Relaxed structures: Sc2PdGa3

One point defect at a time was put into Sc2PdGa3: Sc vacancy; Ga vacancy; H interstitial. The perfect cell has 36 atoms. Its lattice was held, and the atoms relaxed.

A neutral Sc vacancy in Sc2PdGa3 (P63/mmc), 36-atom cell, relaxed in r2SCAN:
{"group": "R3", "cell": {"a": 9.166, "c": 25.188}, "sites": [["Ga", "9b", 0, 0.4965, 0.4177], ["Ga", "9b", 0.0004, 0.8357, 0.2492], ["Ga", "9b", 0.005, 0.4991, 0.7504], ["Ga", "9b", 0.1622, 0.1619, 0.5836], ["Ga", "9b", 0.1639, 0.1638, 0.9166], ["Ga", "9b", 0.1647, 0.3374, 0.4162], ["Pd", "9b", 0.0035, 0.6628, 0.1664], ["Pd", "9b", 0.0077, 0.6725, 0.6669], ["Sc", "3a", 0, 0, 0.0205], ["Sc", "3a", 0, 0, 0.146], ["Sc", "3a", 0, 0, 0.4677], ["Sc", "3a", 0, 0, 0.6872], ["Sc", "3a", 0, 0, 0.8136], ["Sc", "9b", 0.0001, 0.3142, 0.3148], ["Sc", "9b", 0.0037, 0.3356, 0.1882]]}

A neutral Sc vacancy in Sc2PdGa3 (P63/mmc), 36-atom cell, relaxed in PBEsol:
{"group": "R3", "cell": {"a": 9.117, "c": 24.975}, "sites": [["Ga", "9b", 0, 0.4963, 0.4177], ["Ga", "9b", 0.0005, 0.8359, 0.2494], ["Ga", "9b", 0.0046, 0.4989, 0.7504], ["Ga", "9b", 0.1621, 0.162, 0.5834], ["Ga", "9b", 0.1637, 0.1635, 0.9165], ["Ga", "9b", 0.1645, 0.3369, 0.4161], ["Pd", "9b", 0.0029, 0.663, 0.1664], ["Pd", "9b", 0.0074, 0.6723, 0.6669], ["Sc", "3a", 0, 0, 0.0203], ["Sc", "3a", 0, 0, 0.1461], ["Sc", "3a", 0, 0, 0.4684], ["Sc", "3a", 0, 0, 0.6871], ["Sc", "3a", 0, 0, 0.8134], ["Sc", "9b", 0, 0.3153, 0.3148], ["Sc", "9b", 0.0035, 0.3355, 0.1882]]}

A neutral Ga vacancy in Sc2PdGa3 (P63/mmc), 36-atom cell, relaxed in r2SCAN:
{"group": "C2", "cell": {"a": 15.875, "b": 9.166, "c": 9.924, "beta": 122.22}, "sites": [["Ga", "2b", 0, 0.7469, 0.5], ["Ga", "4c", 0.0812, 0.8119, 0.0005], ["Ga", "4c", 0.0814, 0.5025, 0.4987], ["Ga", "4c", 0.0821, 0.3556, 0], ["Ga", "4c", 0.0844, 0.0004, 0.4994], ["Ga", "4c", 0.1588, 0.0898, 0.9987], ["Ga", "4c", 0.1685, 0.2434, 0.5064], ["Ga", "4c", 0.2466, 0.334, 0.9997], ["Ga", "4c", 0.2476, 0.9996, 0.4999], ["Pd", "4c", 0.0834, 0.9164, 0.7505], ["Pd", "4c", 0.0855, 0.4105, 0.2563], ["Pd", "4c", 0.2499, 0.921, 0.2486], ["Sc", "4c", 0.0592, 0.2549, 0.6887], ["Sc", "4c", 0.0622, 0.0771, 0.1876], ["Sc", "4c", 0.1024, 0.7387, 0.3039], ["Sc", "4c", 0.1098, 0.5879, 0.8111], ["Sc", "4c", 0.2338, 0.7533, 0.6878], ["Sc", "4c", 0.2358, 0.5859, 0.1879]]}

A neutral Ga vacancy in Sc2PdGa3 (P63/mmc), 36-atom cell, relaxed in PBEsol:
{"group": "C2", "cell": {"a": 15.792, "b": 9.117, "c": 9.85, "beta": 122.31}, "sites": [["Ga", "2b", 0, 0.7468, 0.5], ["Ga", "4c", 0.0812, 0.8111, 0.0006], ["Ga", "4c", 0.0815, 0.5022, 0.4992], ["Ga", "4c", 0.0824, 0.3571, 0.0001], ["Ga", "4c", 0.0844, 0.0008, 0.4997], ["Ga", "4c", 0.1585, 0.09, 0.9986], ["Ga", "4c", 0.1686, 0.2436, 0.5064], ["Ga", "4c", 0.247, 0.3334, 0.9999], ["Ga", "4c", 0.2474, 0.9998, 0.4996], ["Pd", "4c", 0.083, 0.916, 0.7508], ["Pd", "4c", 0.0854, 0.4112, 0.2563], ["Pd", "4c", 0.2493, 0.9204, 0.2482], ["Sc", "4c", 0.0594, 0.2545, 0.6889], ["Sc", "4c", 0.0622, 0.078, 0.1875], ["Sc", "4c", 0.1022, 0.7388, 0.3036], ["Sc", "4c", 0.1098, 0.5874, 0.8107], ["Sc", "4c", 0.2335, 0.7532, 0.6877], ["Sc", "4c", 0.2358, 0.5853, 0.1878]]}

A neutral H interstitial in Sc2PdGa3 (P63/mmc), 36-atom cell, relaxed in r2SCAN:
37
Lattice="-7.9376 4.5828 0 -7.9376 -4.5828 0 5.2917 0 8.396" pbc="T T T"
Pd -10.555 0.019 0.038
Sc -2.644 -1.516 0.539
Sc -7.919 -1.527 0.559
Sc -5.306 3.043 0.582
Ga -5.275 -1.56 2.03
Ga -6.593 -3.795 2.097
Ga -10.602 -1.563 2.106
Ga -11.947 0.785 2.115
Ga -9.242 0.796 2.124
Ga -6.654 0.762 2.112
Ga -3.936 0.775 2.06
Ga -1.355 0.779 2.097
Ga -7.937 3.019 2.101
Sc -7.988 -1.542 3.625
Sc -2.64 -1.529 3.648
Sc -5.296 3.046 3.658
Pd -10.603 -0.005 4.206
Pd -0.005 -0.013 4.197
Pd -5.242 0.063 4.196
H -6.27 -1.456 4.448
Sc -7.946 1.544 4.749
Sc -5.295 -3.076 4.757
Sc -2.665 1.514 4.752
Ga -2.628 -3.032 6.313
Ga -9.219 -0.786 6.277
Ga -3.941 -0.799 6.311
Ga -1.357 -0.783 6.292
Ga 1.353 -0.775 6.296
Ga -5.302 1.558 6.321
Ga -0.008 1.557 6.294
Ga -3.993 3.786 6.301
Ga -6.647 -0.78 6.421
Sc -5.285 -3.04 7.838
Sc -7.934 1.516 7.833
Sc -2.65 1.521 7.86
Pd -0.02 0.012 8.376
Pd -2.638 4.56 8.393

A neutral H interstitial in Sc2PdGa3 (P63/mmc), 36-atom cell, relaxed in PBEsol:
37
Lattice="-7.8959 4.5587 0 -7.8959 -4.5587 0 5.264 0 8.3251" pbc="T T T"
Pd -10.503 0.018 0.032
Sc -2.631 -1.511 0.536
Sc -7.879 -1.518 0.552
Sc -5.276 3.029 0.572
Ga -5.252 -1.553 2.027
Ga -3.914 0.772 2.041
Ga -6.557 -3.774 2.084
Ga -10.544 -1.557 2.086
Ga -11.884 0.78 2.095
Ga -9.192 0.79 2.103
Ga -6.62 0.76 2.091
Ga -1.348 0.772 2.079
Ga -7.895 3.001 2.082
Sc -7.953 -1.534 3.591
Sc -2.626 -1.523 3.62
Sc -5.268 3.028 3.626
Pd -10.546 -0.006 4.169
Pd -0.006 -0.014 4.162
Pd -5.214 0.06 4.159
H -6.227 -1.42 4.428
Sc -5.261 -3.069 4.717
Sc -7.906 1.534 4.708
Sc -2.652 1.506 4.709
Ga -9.175 -0.785 6.224
Ga -1.351 -0.78 6.239
Ga 1.346 -0.773 6.244
Ga -0.002 1.55 6.237
Ga -3.974 3.767 6.249
Ga -2.618 -3.015 6.258
Ga -3.919 -0.793 6.258
Ga -5.272 1.552 6.267
Ga -6.617 -0.775 6.359
Sc -5.257 -3.028 7.776
Sc -7.894 1.511 7.771
Sc -2.634 1.516 7.791
Pd -0.019 0.008 8.308
Pd -2.621 4.538 8.323
